Relaxed structures: Ti4S5Te3

In Ti4S5Te3, every Ti atom was replaced by Ge, Hf or Pt. Each began in the structure of Ti4S5Te3, and the atoms and the lattice relaxed within its symmetry.

Ti4S5Te3 (P3m1), relaxed in r2SCAN+rVV10 (our DFT code):
{"group": "P3m1", "cell": {"a": 3.53, "c": 25.067}, "sites": [["S", "1a", 0, 0, 0.2738], ["S", "1a", 0, 0, 0.5031], ["S", "1a", 0, 0, 0.7332], ["S", "1b", "1/3", "2/3", 0.6116], ["S", "1c", "2/3", "1/3", 0.3825], ["Te", "1a", 0, 0, 0.0005], ["Te", "1b", "1/3", "2/3", 0.1456], ["Te", "1c", "2/3", "1/3", 0.858], ["Ti", "1b", "1/3", "2/3", 0.3288], ["Ti", "1b", "1/3", "2/3", 0.7825], ["Ti", "1c", "2/3", "1/3", 0.0732], ["Ti", "1c", "2/3", "1/3", 0.5572]]}

Ti4S5Te3 (P3m1), relaxed in LDA (VASP):
{"group": "P3m1", "cell": {"a": 3.43, "c": 24.326}, "sites": [["S", "1a", 0, 0, 0.2713], ["S", "1a", 0, 0, 0.4994], ["S", "1a", 0, 0, 0.7294], ["S", "1b", "1/3", "2/3", 0.6126], ["S", "1c", "2/3", "1/3", 0.3849], ["Te", "1a", 0, 0, 0.9992], ["Te", "1b", "1/3", "2/3", 0.1507], ["Te", "1c", "2/3", "1/3", 0.8601], ["Ti", "1b", "1/3", "2/3", 0.3292], ["Ti", "1b", "1/3", "2/3", 0.7817], ["Ti", "1c", "2/3", "1/3", 0.0752], ["Ti", "1c", "2/3", "1/3", 0.5561]]}

Ge4S5Te3 (P3m1), relaxed in r2SCAN+rVV10 (our DFT code):
{"group": "P3m1", "cell": {"a": 3.505, "c": 25.518}, "sites": [["Ge", "1b", "1/3", "2/3", 0.3298], ["Ge", "1b", "1/3", "2/3", 0.7802], ["Ge", "1c", "2/3", "1/3", 0.0734], ["Ge", "1c", "2/3", "1/3", 0.5563], ["S", "1a", 0, 0, 0.276], ["S", "1a", 0, 0, 0.5032], ["S", "1a", 0, 0, 0.7288], ["S", "1b", "1/3", "2/3", 0.6096], ["S", "1c", "2/3", "1/3", 0.3826], ["Te", "1a", 0, 0, 0.9969], ["Te", "1b", "1/3", "2/3", 0.1489], ["Te", "1c", "2/3", "1/3", 0.8643]]}

Ge4S5Te3 (P3m1), relaxed in rVV10 (our DFT code):
{"group": "P3m1", "cell": {"a": 3.557, "c": 26.049}, "sites": [["Ge", "1b", "1/3", "2/3", 0.3343], ["Ge", "1b", "1/3", "2/3", 0.7702], ["Ge", "1c", "2/3", "1/3", 0.078], ["Ge", "1c", "2/3", "1/3", 0.5528], ["S", "1a", 0, 0, 0.2799], ["S", "1a", 0, 0, 0.4993], ["S", "1a", 0, 0, 0.7191], ["S", "1b", "1/3", "2/3", 0.6063], ["S", "1c", "2/3", "1/3", 0.3874], ["Te", "1a", 0, 0, 0.9968], ["Te", "1b", "1/3", "2/3", 0.1584], ["Te", "1c", "2/3", "1/3", 0.8676]]}

Ge4S5Te3 (P3m1), relaxed in LDA (VASP):
{"group": "P3m1", "cell": {"a": 3.467, "c": 24.558}, "sites": [["Ge", "1b", "1/3", "2/3", 0.3306], ["Ge", "1b", "1/3", "2/3", 0.7789], ["Ge", "1c", "2/3", "1/3", 0.0739], ["Ge", "1c", "2/3", "1/3", 0.5555], ["S", "1a", 0, 0, 0.2739], ["S", "1a", 0, 0, 0.4998], ["S", "1a", 0, 0, 0.7248], ["S", "1b", "1/3", "2/3", 0.6113], ["S", "1c", "2/3", "1/3", 0.3858], ["Te", "1a", 0, 0, 0.993], ["Te", "1b", "1/3", "2/3", 0.1536], ["Te", "1c", "2/3", "1/3", 0.8689]]}

Hf4S5Te3 (P3m1), relaxed in r2SCAN+rVV10 (our DFT code):
{"group": "P3m1", "cell": {"a": 3.739, "c": 25.302}, "sites": [["Hf", "1b", "1/3", "2/3", 0.3277], ["Hf", "1b", "1/3", "2/3", 0.7859], ["Hf", "1c", "2/3", "1/3", 0.0705], ["Hf", "1c", "2/3", "1/3", 0.5583], ["S", "1a", 0, 0, 0.2725], ["S", "1a", 0, 0, 0.5035], ["S", "1a", 0, 0, 0.7341], ["S", "1b", "1/3", "2/3", 0.6133], ["S", "1c", "2/3", "1/3", 0.3824], ["Te", "1a", 0, 0, 0.9972], ["Te", "1b", "1/3", "2/3", 0.1436], ["Te", "1c", "2/3", "1/3", 0.8611]]}

Hf4S5Te3 (P3m1), relaxed in rVV10 (our DFT code):
{"group": "P3m1", "cell": {"a": 3.779, "c": 25.206}, "sites": [["Hf", "1b", "1/3", "2/3", 0.3283], ["Hf", "1b", "1/3", "2/3", 0.7845], ["Hf", "1c", "2/3", "1/3", 0.0712], ["Hf", "1c", "2/3", "1/3", 0.558], ["S", "1a", 0, 0, 0.2722], ["S", "1a", 0, 0, 0.5025], ["S", "1a", 0, 0, 0.7323], ["S", "1b", "1/3", "2/3", 0.6139], ["S", "1c", "2/3", "1/3", 0.3838], ["Te", "1a", 0, 0, 0.9962], ["Te", "1b", "1/3", "2/3", 0.1457], ["Te", "1c", "2/3", "1/3", 0.8615]]}

Hf4S5Te3 (P3m1), relaxed in LDA (VASP):
{"group": "P3m1", "cell": {"a": 3.646, "c": 24.631}, "sites": [["Hf", "1b", "1/3", "2/3", 0.3275], ["Hf", "1b", "1/3", "2/3", 0.7857], ["Hf", "1c", "2/3", "1/3", 0.0707], ["Hf", "1c", "2/3", "1/3", 0.5581], ["S", "1a", 0, 0, 0.2699], ["S", "1a", 0, 0, 0.5013], ["S", "1a", 0, 0, 0.7321], ["S", "1b", "1/3", "2/3", 0.6152], ["S", "1c", "2/3", "1/3", 0.3841], ["Te", "1a", 0, 0, 0.9945], ["Te", "1b", "1/3", "2/3", 0.1466], ["Te", "1c", "2/3", "1/3", 0.8642]]}

Pt4S5Te3 (P3m1), relaxed in rVV10 (our DFT code):
{"group": "P3m1", "cell": {"a": 3.762, "c": 22.193}, "sites": [["Pt", "1b", "1/3", "2/3", 0.3323], ["Pt", "1b", "1/3", "2/3", 0.7829], ["Pt", "1c", "2/3", "1/3", 0.0733], ["Pt", "1c", "2/3", "1/3", 0.5577], ["S", "1a", 0, 0, 0.2791], ["S", "1a", 0, 0, 0.5047], ["S", "1a", 0, 0, 0.7265], ["S", "1b", "1/3", "2/3", 0.6106], ["S", "1c", "2/3", "1/3", 0.3854], ["Te", "1a", 0, 0, 0.0003], ["Te", "1b", "1/3", "2/3", 0.1456], ["Te", "1c", "2/3", "1/3", 0.8517]]}

Pt4S5Te3 (P3m1), relaxed in LDA (VASP):
{"group": "P3m1", "cell": {"a": 3.679, "c": 21.055}, "sites": [["Pt", "1b", "1/3", "2/3", 0.3328], ["Pt", "1b", "1/3", "2/3", 0.7834], ["Pt", "1c", "2/3", "1/3", 0.07], ["Pt", "1c", "2/3", "1/3", 0.5593], ["S", "1a", 0, 0, 0.2791], ["S", "1a", 0, 0, 0.5057], ["S", "1a", 0, 0, 0.7264], ["S", "1b", "1/3", "2/3", 0.6131], ["S", "1c", "2/3", "1/3", 0.3866], ["Te", "1a", 0, 0, 0.9953], ["Te", "1b", "1/3", "2/3", 0.1442], ["Te", "1c", "2/3", "1/3", 0.854]]}

Hf4S5Te3 (P3m1), held on the lattice of Ti4S5Te3, relaxed in r2SCAN+rVV10 (our DFT code):
{"group": "P3m1", "cell": {"a": 3.53, "c": 25.066}, "sites": [["Hf", "1b", "1/3", "2/3", 0.3282], ["Hf", "1b", "1/3", "2/3", 0.7855], ["Hf", "1c", "2/3", "1/3", 0.0712], ["Hf", "1c", "2/3", "1/3", 0.5579], ["S", "1a", 0, 0, 0.2687], ["S", "1a", 0, 0, 0.4991], ["S", "1a", 0, 0, 0.7292], ["S", "1b", "1/3", "2/3", 0.6167], ["S", "1c", "2/3", "1/3", 0.3866], ["Te", "1a", 0, 0, 0.9937], ["Te", "1b", "1/3", "2/3", 0.1484], ["Te", "1c", "2/3", "1/3", 0.8648]]}

Hf4S5Te3 (P3m1), held on the lattice of Ti4S5Te3, relaxed in rVV10 (our DFT code):
{"group": "P3m1", "cell": {"a": 3.563, "c": 25.028}, "sites": [["Hf", "1b", "1/3", "2/3", 0.329], ["Hf", "1b", "1/3", "2/3", 0.7841], ["Hf", "1c", "2/3", "1/3", 0.0719], ["Hf", "1c", "2/3", "1/3", 0.5575], ["S", "1a", 0, 0, 0.2686], ["S", "1a", 0, 0, 0.4981], ["S", "1a", 0, 0, 0.7272], ["S", "1b", "1/3", "2/3", 0.6171], ["S", "1c", "2/3", "1/3", 0.3881], ["Te", "1a", 0, 0, 0.9927], ["Te", "1b", "1/3", "2/3", 0.1507], ["Te", "1c", "2/3", "1/3", 0.8651]]}

Hf4S5Te3 (P3m1), held on the lattice of Ti4S5Te3, relaxed in LDA (VASP):
{"group": "P3m1", "cell": {"a": 3.43, "c": 24.329}, "sites": [["Hf", "1b", "1/3", "2/3", 0.3287], ["Hf", "1b", "1/3", "2/3", 0.7849], ["Hf", "1c", "2/3", "1/3", 0.0719], ["Hf", "1c", "2/3", "1/3", 0.5574], ["S", "1a", 0, 0, 0.2661], ["S", "1a", 0, 0, 0.496], ["S", "1a", 0, 0, 0.7258], ["S", "1b", "1/3", "2/3", 0.6188], ["S", "1c", "2/3", "1/3", 0.3895], ["Te", "1a", 0, 0, 0.9906], ["Te", "1b", "1/3", "2/3", 0.1528], ["Te", "1c", "2/3", "1/3", 0.8677]]}
